Relaxed structures: Na2TiNi2S4

In Na2TiNi2S4, one Ni atom in 6 was replaced by Co or Pt. All runs used one cell of 27 atoms, in which the atoms and the lattice relaxed.

Na2TiNi2S4 (P-1), relaxed in PBEsol:
{"group": "P-1", "cell": {"a": 3.484, "b": 6.713, "c": 6.897, "alpha": 108.73, "beta": 90.01, "gamma": 105.04}, "sites": [["Na", "2i", 0.133, 0.2659, 0.5592], ["Ni", "2i", 0.3242, 0.6484, 0.013], ["S", "2i", 0.2009, 0.4016, 0.188], ["S", "2i", 0.4887, 0.9774, 0.2439], ["Ti", "1a", 0, 0, 0]]}

Na2TiNi2S4 (started in P-1), relaxed in r2SCAN:
{"group": "C2/m", "cell": {"a": 13.161, "b": 3.526, "c": 6.928, "beta": 110.4}, "sites": [["Na", "4i", 0.1323, 0, 0.5572], ["Ni", "4i", 0.1797, 0.5, 0.9934], ["S", "4i", 0.0131, 0.5, 0.7594], ["S", "4i", 0.2013, 0, 0.1906], ["Ti", "2a", 0, 0, 0]]}

Na2TiNi2S4 (started in P-1), relaxed in HSE06:
{"group": "C2/m", "cell": {"a": 13.172, "b": 3.474, "c": 6.965, "beta": 110.02}, "sites": [["Na", "4i", 0.1333, 0, 0.5605], ["Ni", "4i", 0.1772, 0.5, 0.9936], ["S", "4i", 0.0117, 0.5, 0.7586], ["S", "4i", 0.1989, 0, 0.1896], ["Ti", "2a", 0, 0, 0]]}

Co substituting for Ni in Na2TiNi2S4 (P-1), 1 in 6, spin-polarized, relaxed in PBEsol:
27
Lattice="-2.3216 -3.4888 6.4838 4.1785 1.7449 6.4933 -6.5003 5.234 -0.0089" pbc="T T T"
S -0.706 1.741 1.584
Na -2.742 -0.002 2.859
Na -2.754 3.48 2.862
Na 0.431 0.001 3.632
S -1.606 -1.743 4.901
S -1.613 1.744 4.9
S 2.021 1.745 5.238
S -4.501 0.001 5.291
S -4.501 3.489 5.295
Ni -6.496 -0.027 6.389
Ni -0.011 1.747 6.397
Ni -6.495 3.516 6.393
Ti -2.263 -0.014 6.483
Ti 4.103 1.746 6.489
Ti -2.263 3.504 6.48
Ni 1.864 0.025 6.579
Co -4.693 1.743 6.556
Ni 1.864 3.466 6.58
S -0.158 0.018 7.726
S -6.624 1.742 7.678
S -0.158 3.475 7.728
S -3.058 1.745 8.03
S -3.027 5.238 8.068
Na -5.073 3.501 9.339
Na -1.898 -0.001 10.115
Na -1.902 3.49 10.11
S -3.925 1.745 11.378

Co substituting for Ni in Na2TiNi2S4 (P-1), 1 in 6, spin-polarized, relaxed in r2SCAN (doubtful):
27
Lattice="-2.4687 -3.5521 6.4739 4.2439 1.7766 6.4121 -6.7122 5.3281 0.0623" pbc="T T T"
S -0.764 1.792 1.54
Na -2.874 -0.004 2.917
Na -2.9 3.565 2.911
Na 0.426 -0.011 3.558
S -1.718 -1.796 4.93
S -1.682 1.776 4.915
S -4.69 -0.008 5.24
S 2.001 1.776 5.177
S -4.69 3.559 5.238
Ni -6.715 -0.062 6.418
Ni -0.051 1.776 6.402
Ti 4.03 1.778 6.424
Ni -6.715 3.618 6.417
Ti -2.273 -0.018 6.471
Ni 1.77 0.014 6.517
Ni 1.773 3.537 6.517
Ti -2.268 3.569 6.468
Co -4.988 1.775 6.587
S -0.251 0.011 7.744
S -6.972 1.778 7.718
S -0.249 3.542 7.742
S -3.218 1.777 7.984
S -3.233 5.314 8.013
Na -5.349 3.543 9.364
Na -2.077 0.021 10.063
Na -2.072 3.545 10.062
S -4.187 1.796 11.402

Co substituting for Ni in Na2TiNi2S4 (P-1), 1 in 6, spin-polarized, relaxed in HSE06 (doubtful):
27
Lattice="-2.628 -3.6054 6.5763 4.243 1.8002 6.41 -6.8588 5.3903 0.1598" pbc="T T T"
S -0.736 1.737 1.588
Na -3.085 3.615 3.041
Na -3.04 -0.04 3.116
Na 0.486 -0.037 3.481
S -1.911 -1.906 4.99
S -1.867 1.822 5.001
S -1.912 5.379 5.019
S 1.975 1.822 5.124
S -4.874 -0.043 5.398
S -4.845 3.647 5.383
Ni -0.105 1.825 6.404
Ti 3.971 1.848 6.406
Ni -6.984 3.727 6.514
Ti -2.476 -0.079 6.588
Ni 1.732 0.116 6.61
Ni 1.728 3.512 6.626
Ti -2.361 3.603 6.554
Co -5.165 1.818 6.75
S -0.383 0.041 7.848
S -7.231 1.769 7.861
S -0.373 3.549 7.873
S -3.354 1.854 8.12
S -3.308 5.39 8.086
Na -5.613 3.572 9.498
Na -2.261 0.034 10.099
Na -2.304 3.612 10.224
Ni -2.758 1.623 12.939

Pt substituting for Ni in Na2TiNi2S4 (P-1), 1 in 6, relaxed in PBEsol:
27
Lattice="-2.4252 -3.4622 6.5013 4.2273 1.725 6.4583 -6.6864 5.2252 0.0469" pbc="T T T"
Ti 0.013 -0.004 0.063
Na -2.685 0.036 2.699
Na -2.87 3.494 2.914
Na 0.379 -0.006 3.754
S -4.374 -0.155 4.849
S -1.646 1.805 4.905
S -1.589 -1.789 4.994
S 1.992 1.83 5.358
S -4.652 3.472 5.381
Ti -2.464 0.036 6.383
Ni -0.011 1.837 6.409
Ni -4.934 -1.386 6.517
Pt -4.872 1.35 6.475
Ni -6.615 3.346 6.544
Ni 1.845 0.018 6.571
Ti -2.374 3.501 6.551
Ni -0.374 5.251 6.57
S -0.204 0 7.599
S -0.223 3.48 7.786
S -3.227 -1.665 7.989
S -7.058 1.784 7.959
S -3.105 1.728 8.077
S -3.239 5.189 8.149
Na -5.323 3.55 9.428
Na -2.052 -0.038 10.057
Na -2.051 3.447 10.164
S -4.208 1.771 11.441

Pt substituting for Ni in Na2TiNi2S4 (P-1), 1 in 6, relaxed in r2SCAN:
27
Lattice="-2.5041 -3.4824 6.5204 4.2616 1.7483 6.4458 -6.808 5.2793 0.0954" pbc="T T T"
Ni -4.62 3.6 0.2
Ti -6.726 5.276 0.193
Na -2.736 0.042 2.703
Na -2.937 3.557 2.963
Na 0.332 -0.014 3.774
S -4.522 -0.15 4.79
S -1.694 1.842 4.934
S -1.644 -1.804 5.023
S 1.967 1.849 5.371
S -4.811 3.527 5.427
Ti -2.58 0.027 6.385
Pt -4.939 1.356 6.431
Ni -5.02 -1.358 6.488
Ni -0.034 1.911 6.457
Ni 1.736 0.026 6.56
Ni -6.758 3.322 6.643
Ti -2.348 3.525 6.603
S -0.267 0 7.575
S -0.284 3.545 7.848
S -3.344 -1.662 7.998
S -7.26 1.812 8.1
S -3.228 1.762 8.092
S -3.376 5.244 8.151
Na -5.487 3.613 9.506
Na -2.15 -0.049 10.043
Na -2.172 3.519 10.176
S -4.328 1.82 11.538
